Relaxed structures: TaNbW2

Films of TaNbW2 with (110) faces were cut to different thicknesses. Each has the bulk's composition, and bare surfaces. The in-plane lattice was held at the bulk's, and all atoms relaxed.

TaNbW2 (Fm-3m), relaxed in r2SCAN+SOC:
{"group": "Fm-3m", "cell": {"a": 6.454}, "sites": [["Nb", "4b", 0, 0, 0.5], ["Ta", "4a", 0, 0, 0], ["W", "8c", 0.25, 0.25, 0.25]]}

The (110) surface of TaNbW2 (Fm-3m), 4.5 Å film, relaxed in r2SCAN:
8
Lattice="4.5638 0 0 0 6.4541 0 0 0 15.2681" pbc="T T F"
Nb 2.282 0 6.486
W 0 1.649 6.618
Ta 2.282 3.227 6.573
W 0 4.805 6.618
W 2.282 1.578 8.65
W 2.282 4.876 8.65
Ta 0 0 8.695
Nb 0 3.227 8.782

The (110) surface of TaNbW2 (Fm-3m), 4.5 Å film, relaxed in PBEsol:
8
Lattice="4.536 0 0 0 6.4149 0 0 0 15.2681" pbc="T T F"
Nb 2.268 0 6.501
W 0 1.633 6.631
Ta 2.268 3.207 6.562
W 0 4.782 6.631
W 2.268 1.575 8.638
W 2.268 4.84 8.638
Ta 0 0 8.706
Nb 0 3.207 8.767

The (110) surface of TaNbW2 (Fm-3m), 4.5 Å film, relaxed in r2SCAN+SOC:
8
Lattice="4.5638 0 0 0 6.4542 0 0 0 15.2681" pbc="T T F"
Nb 2.282 0 6.485
W 0 1.645 6.625
Ta 2.282 3.227 6.56
W 0 4.809 6.625
W 2.282 1.582 8.643
W 2.282 4.872 8.643
Ta 0 0 8.708
Nb 0 3.227 8.783

The (110) surface of TaNbW2 (Fm-3m), 6.8 Å film, relaxed in r2SCAN:
12
Lattice="4.5638 0 0 0 6.4541 0 0 0 17.5361" pbc="T T F"
Nb 2.282 0 6.493
W 0 1.616 6.545
Ta 2.282 3.227 6.506
W 0 4.839 6.545
Ta 0 0 8.768
W 2.282 1.618 8.768
Nb 0 3.227 8.768
W 2.282 4.837 8.768
Nb 2.282 0 11.043
W 0 1.616 10.991
Ta 2.282 3.227 11.03
W 0 4.839 10.991

The (110) surface of TaNbW2 (Fm-3m), 6.8 Å film, relaxed in PBEsol:
12
Lattice="4.536 0 0 0 6.4149 0 0 0 17.5361" pbc="T T F"
Nb 2.268 0 6.508
Ta 2.268 3.207 6.516
W 0 1.606 6.564
W 0 4.809 6.564
Ta 0 0 8.768
W 2.268 1.608 8.768
Nb 0 3.207 8.768
W 2.268 4.807 8.768
Nb 2.268 0 11.028
W 0 1.606 10.972
Ta 2.268 3.207 11.02
W 0 4.809 10.972

The (110) surface of TaNbW2 (Fm-3m), 6.8 Å film, relaxed in r2SCAN+SOC:
12
Lattice="4.5638 0 0 0 6.4542 0 0 0 17.5361" pbc="T T F"
Nb 2.282 0 6.495
W 0 1.616 6.549
Ta 2.282 3.227 6.509
W 0 4.839 6.549
Ta 0 0 8.768
W 2.282 1.617 8.768
Nb 0 3.227 8.768
W 2.282 4.837 8.768
Nb 2.282 0 11.041
W 0 1.616 10.987
Ta 2.282 3.227 11.027
W 0 4.839 10.987

The (110) surface of TaNbW2 (Fm-3m), 9.1 Å film, relaxed in r2SCAN:
16
Lattice="4.5638 0 0 0 6.4541 0 0 0 19.8042" pbc="T T F"
Nb 2.282 0 6.496
Ta 2.282 3.227 6.518
W 0 1.617 6.559
W 0 4.837 6.559
W 2.282 1.615 8.744
W 2.282 4.84 8.744
Ta 0 0 8.756
Nb 0 3.227 8.763
Nb 2.282 0 11.041
Ta 2.282 3.227 11.048
W 0 1.612 11.06
W 0 4.842 11.06
W 2.282 1.61 13.245
W 2.282 4.844 13.245
Ta 0 0 13.286
Nb 0 3.227 13.309

The (110) surface of TaNbW2 (Fm-3m), 9.1 Å film, relaxed in PBEsol:
16
Lattice="4.536 0 0 0 6.4149 0 0 0 19.8042" pbc="T T F"
Nb 2.268 0 6.519
Ta 2.268 3.207 6.536
W 0 1.607 6.583
W 0 4.807 6.583
Ta 0 0 8.763
W 2.268 1.605 8.752
Nb 0 3.207 8.769
W 2.268 4.81 8.752
Nb 2.268 0 11.035
Ta 2.268 3.207 11.041
W 0 1.603 11.053
W 0 4.812 11.053
W 2.268 1.6 13.222
W 2.268 4.815 13.222
Ta 0 0 13.268
Nb 0 3.207 13.285

The (110) surface of TaNbW2 (Fm-3m), 9.1 Å film, relaxed in r2SCAN+SOC:
16
Lattice="4.5638 0 0 0 6.4542 0 0 0 19.8042" pbc="T T F"
Nb 2.282 0 6.497
Ta 2.282 3.227 6.519
W 0 1.617 6.563
W 0 4.837 6.563
W 2.282 1.614 8.746
W 2.282 4.84 8.746
Ta 0 0 8.759
Nb 0 3.227 8.765
Nb 2.282 0 11.04
Ta 2.282 3.227 11.046
W 0 1.613 11.058
W 0 4.841 11.058
W 2.282 1.61 13.241
W 2.282 4.845 13.241
Ta 0 0 13.285
Nb 0 3.227 13.307

The (110) surface of TaNbW2 (Fm-3m), 11.3 Å film, relaxed in r2SCAN:
20
Lattice="4.5638 0 0 0 6.4541 0 0 0 22.0722" pbc="T T F"
Nb 2.282 0 6.486
W 0 1.618 6.547
Ta 2.282 3.227 6.507
W 0 4.836 6.547
W 2.282 1.615 8.737
W 2.282 4.839 8.737
Ta 0 0 8.751
Nb 0 3.227 8.755
Nb 2.282 0 11.036
W 0 1.613 11.036
Ta 2.282 3.227 11.036
W 0 4.841 11.036
Ta 0 0 13.321
W 2.282 1.615 13.335
Nb 0 3.227 13.317
W 2.282 4.839 13.335
W 0 1.618 15.525
W 0 4.836 15.525
Nb 2.282 0 15.587
Ta 2.282 3.227 15.566

The (110) surface of TaNbW2 (Fm-3m), 11.3 Å film, relaxed in PBEsol:
20
Lattice="4.536 0 0 0 6.4149 0 0 0 22.0722" pbc="T T F"
Nb 2.268 0 6.52
Ta 2.268 3.207 6.535
W 0 1.608 6.581
W 0 4.806 6.581
Ta 0 0 8.768
W 2.268 1.605 8.753
Nb 0 3.207 8.77
W 2.268 4.81 8.753
Nb 2.268 0 11.036
W 0 1.603 11.036
Ta 2.268 3.207 11.036
W 0 4.812 11.036
Ta 0 0 13.305
W 2.268 1.605 13.319
Nb 0 3.207 13.302
W 2.268 4.81 13.319
W 0 1.608 15.491
Ta 2.268 3.207 15.537
W 0 4.806 15.491
Nb 2.268 0 15.552

The (110) surface of TaNbW2 (Fm-3m), 11.3 Å film, relaxed in r2SCAN+SOC:
20
Lattice="4.5638 0 0 0 6.4542 0 0 0 22.0722" pbc="T T F"
Nb 2.282 0 6.488
Ta 2.282 3.227 6.508
W 0 1.619 6.55
W 0 4.835 6.55
W 2.282 1.614 8.741
W 2.282 4.84 8.741
Ta 0 0 8.754
Nb 0 3.227 8.758
Nb 2.282 0 11.036
W 0 1.613 11.036
Ta 2.282 3.227 11.036
W 0 4.841 11.036
Ta 0 0 13.318
W 2.282 1.614 13.332
Nb 0 3.227 13.314
W 2.282 4.84 13.332
W 0 1.619 15.522
W 0 4.835 15.522
Nb 2.282 0 15.584
Ta 2.282 3.227 15.564
